KGeSb (P3m1)

The starting structure is a calculated one from the Alexandria database (agm001258906).

Method
The geometry is from r2SCAN (VASP, 500 eV cutoff) under symmetry constraints. Single-point runs followed with the hybrid HSE06 (VASP).

Computing times, on virtual CPUs of a shared Intel Xeon server
Method | k-points | One run
r2SCAN (VASP) | 8×8×5 | not given
r2SCAN (GPAW) | 8×8×5 | 2.6 min on 2 CPUs
MS2 (GPAW) | 8×8×5 | 1.8 min on 2 CPUs
HSE06 (VASP) | 5×5×3 | not given
HSE12 (VASP) | 5×5×3 | not given
RPA@r2SCAN (VASP) | n/a | not given
One run is the wall time to compute the 3-atom cell from scratch, at fixed geometry with those k-points, plus any analysis of its bands, orbitals and charges, which differs between methods. The RPA's time for a cell covers about twenty starts of its program, on the primitive cell and several k-meshes, which count as one run.

Spin-orbit coupling is left out of the gap, though the crystal holds Sb. A mobility here is the drift mobility that phonons alone allow, with no impurities, defects or alloy disorder; a Hall mobility can be 0.6 to 2 times that. It is from the Boltzmann equation at the r2SCAN geometry, with bands fitted to a separate HSE06 run and spin–orbit coupling added. The phonons and couplings are PBEsol's, as the program for them takes no meta-GGA. The phonons are adjusted to match the speeds of sound and zone-centre vibrations of r2SCAN (VASP), and PBEsol's permittivity is lowered by a rule tuned to measured ones. In tests with r2SCAN the mobility was 0.7 to 1.2 times the highest measured one for the purest crystals (Si, Ge, GaAs and InP). Across 33 crystals this ratio was typically 1.3, as it was with PBEsol, and between 0.8 and 5 in four cases out of five. A change of under about 10% can be numerical. For electrons, two kinds of valley lie so close in energy that HSE06's usual error could change the mobility greatly.

Properties
Property | Method and value
Band gap (eV) | r2SCAN gives 0.32, HSE06 gives 0.51
Formation energy (eV/atom) | r2SCAN gives −0.331
Volume per atom (Å³) | r2SCAN gives 31.94
Electron mobility at 300 K (mean over directions), in cm²/(V s) | r2SCAN gives 3111

In r2SCAN the gap is nearly direct; the valence edge is mainly Sb p and Ge p; the conduction edge is mainly Ge p, Sb s and Ge s. LDA in the program GPAW disagrees on the volume per atom, giving 29.67 Å³.

Stability
At 0 K, r2SCAN finds no imaginary vibration at the zone centre. The RPA's numerical error is about 5 meV per atom in a crystal with a clear gap and 15 in one without, or at times three times that, so it doesn't resolve smaller differences. In RPA@r2SCAN (VASP), at the r2SCAN geometry, this crystal's formation energy from the elements is −0.295 eV/atom.

Structure
The crystal is trigonal (P3m1). Its primitive cell in POSCAR format:
KGeSb
1.0
4.1623 0 0
-2.0811 3.6046 0
0 0 6.3859
K Ge Sb
1 1 1
Direct
0 0 0.0007
0.3333 0.6667 0.376
0.6667 0.3333 0.5802